Relaxed structures: Al8AsP3Sb4

In Al8AsP3Sb4, every Al atom was replaced by B, Ga or In. Each began in the structure of Al8AsP3Sb4, and the atoms and the lattice relaxed within its symmetry.

Al8AsP3Sb4 (C2), relaxed in r2SCAN (VASP):
{"group": "C2", "cell": {"a": 8.28, "b": 11.62, "c": 8.285, "beta": 90.0}, "sites": [["Al", "4c", 0.019, 0.1249, 0.7305], ["Al", "4c", 0.0196, 0.6273, 0.237], ["Al", "4c", 0.2313, 0.876, 0.4816], ["Al", "4c", 0.2362, 0.3718, 0.9798], ["As", "2a", 0, 0.4999, 0], ["P", "2b", 0, 0.0001, 0.5], ["P", "4c", 0.2496, 0.25, 0.7471], ["Sb", "2a", 0, 0.0002, 0], ["Sb", "2b", 0, 0.4997, 0.5], ["Sb", "4c", 0.2499, 0.25, 0.2511]]}

B8AsP3Sb4 (C2), relaxed in PBEsol (VASP):
{"group": "C2", "cell": {"a": 6.951, "b": 9.708, "c": 6.955, "beta": 90.0}, "sites": [["As", "2a", 0, 0.4998, 0], ["B", "4c", 0.0255, 0.1251, 0.7244], ["B", "4c", 0.0256, 0.6286, 0.2349], ["B", "4c", 0.2256, 0.8765, 0.4752], ["B", "4c", 0.2336, 0.3698, 0.9737], ["P", "2b", 0, 0.0004, 0.5], ["P", "4c", 0.2492, 0.7501, 0.2533], ["Sb", "2a", 0, 0.9998, 0], ["Sb", "2b", 0, 0.5, 0.5], ["Sb", "4c", 0.2496, 0.75, 0.7482]]}

Ga8AsP3Sb4 (C2), relaxed in PBEsol (VASP):
{"group": "C2", "cell": {"a": 8.215, "b": 11.508, "c": 8.221, "beta": 90.0}, "sites": [["As", "2a", 0, 0.5, 0], ["Ga", "4c", 0.0186, 0.1249, 0.7308], ["Ga", "4c", 0.0196, 0.6276, 0.2381], ["Ga", "4c", 0.2317, 0.8761, 0.4824], ["Ga", "4c", 0.237, 0.3715, 0.9794], ["P", "2b", 0, 0.0001, 0.5], ["P", "4c", 0.2495, 0.25, 0.7465], ["Sb", "2a", 0, 0.0002, 0], ["Sb", "2b", 0, 0.4997, 0.5], ["Sb", "4c", 0.2499, 0.75, 0.7494]]}

In8AsP3Sb4 (C2), relaxed in PBEsol (VASP):
{"group": "C2", "cell": {"a": 8.822, "b": 12.346, "c": 8.827, "beta": 90.0}, "sites": [["As", "2a", 0, 0.5, 0], ["In", "4c", 0.0166, 0.1249, 0.7328], ["In", "4c", 0.0174, 0.6273, 0.2392], ["In", "4c", 0.2335, 0.8759, 0.4843], ["In", "4c", 0.2384, 0.3719, 0.9816], ["P", "2b", 0, 0.0001, 0.5], ["P", "4c", 0.2493, 0.25, 0.7468], ["Sb", "2a", 0, 0.0004, 0], ["Sb", "2b", 0, 0.4995, 0.5], ["Sb", "4c", 0.2499, 0.25, 0.2506]]}

Ga8AsP3Sb4 (C2), held on the lattice of Al8AsP3Sb4, relaxed in r2SCAN (VASP):
{"group": "C2", "cell": {"a": 8.28, "b": 11.62, "c": 8.285, "beta": 90.0}, "sites": [["As", "2a", 0, 0.5, 0], ["Ga", "4c", 0.0187, 0.1249, 0.7314], ["Ga", "4c", 0.0189, 0.6274, 0.2382], ["Ga", "4c", 0.232, 0.876, 0.4832], ["Ga", "4c", 0.237, 0.3717, 0.9796], ["P", "2b", 0, 0.0001, 0.5], ["P", "4c", 0.25, 0.2501, 0.7465], ["Sb", "2a", 0, 0, 0], ["Sb", "2b", 0, 0.4998, 0.5], ["Sb", "4c", 0.2499, 0.2499, 0.2503]]}

Ga8AsP3Sb4 (C2), held on the lattice of Al8AsP3Sb4, relaxed in PBEsol (VASP):
{"group": "C2", "cell": {"a": 8.27, "b": 11.596, "c": 8.276, "beta": 90.0}, "sites": [["As", "2a", 0, 0.5, 0], ["Ga", "4c", 0.0185, 0.1249, 0.7309], ["Ga", "4c", 0.0195, 0.6275, 0.2382], ["Ga", "4c", 0.2319, 0.8761, 0.4825], ["Ga", "4c", 0.2371, 0.3715, 0.9795], ["P", "2b", 0, 0.0001, 0.5], ["P", "4c", 0.2496, 0.25, 0.7465], ["Sb", "2a", 0, 0.0001, 0], ["Sb", "2b", 0, 0.4998, 0.5], ["Sb", "4c", 0.2498, 0.75, 0.7494]]}
